Crystal record: HgIn2PbBr4 (C2/m)

This crystal was modelled from HgTl2PbBr4 (C2/m) by replacing Tl by In.

r2SCAN: meta-GGA DFT (VASP), gave the structure
G0W0@HSE06: many-body GW (VASP), at the r2SCAN geometry
PBEsol: plane-wave DFT (GPAW), relaxed for itself

Computing times, on virtual CPUs of a shared Intel Xeon server
Method | k-points | One run
r2SCAN (VASP) | 6×6×3 | not given
PBEsol (GPAW) | 6×6×3 | 5 min on 2 CPUs
MS2 (VASP) | 6×6×3 | not given
HSE06 (VASP) | 3×3×2 | not given
DD-r2SCANH (VASP) | 3×3×2 | not given
G0W0@HSE06 (VASP) | 2×2×1 | not given
evGW0@r2SCAN (VASP) | 4×4×2 | not given
One run is the wall time to compute the 8-atom cell from scratch, at fixed geometry with those k-points, plus any analysis of its bands, orbitals and charges, which differs between methods. One run of DD-r2SCANH (VASP) leaves out the run for its permittivity.

The G0W0@HSE06 k-mesh misses a band edge, which was reached by a step of 0.50 eV along the r2SCAN bands. Spin-orbit coupling is left out of the properties listed below, though the crystal holds Hg and Pb. The formation energy's elemental references include the Br2 molecule.

The crystal is monoclinic (C2/m). Its primitive cell in extended XYZ format, in Å:
8
Lattice="-2.2578 -2.5987 6.2724 2.2578 -2.5987 6.2724 0 9.5006 -0.1067" pbc="T T T"
Br 0 2.264 1.999
Br 0 2.039 10.439
Br 0 -1.338 4.669
Br 0 5.641 7.769
Hg 0 2.152 6.219
In 0 5.611 2.245
In 0 -1.308 10.193
Pb 0 0 0

Property | Method and value
Band gap (eV) | r2SCAN gives 1.46, G0W0@HSE06 gives 2.19, PBEsol gives 0.84
Formation energy (eV/atom) | r2SCAN gives −0.868, PBEsol gives −0.734
Volume per atom (Å³) | r2SCAN gives 33.48, PBEsol gives 31.03
Bulk modulus (GPa) | r2SCAN gives 16, PBEsol gives 21

In r2SCAN the gap is indirect; the valence edge is mainly In s, Hg s and Br p. In VASP, PBEsol gives a band gap of 0.93 eV (while in GPAW it gives 0.84 eV). The self-consistent evGW0@r2SCAN in the program VASP gives a band gap of 2.19 eV. The machine-learned potential SevenNet-l3i5 disagrees on the volume per atom, giving 36.53 Å³.

At 0 K, PBEsol in the program VASP finds no imaginary vibration at the zone centre.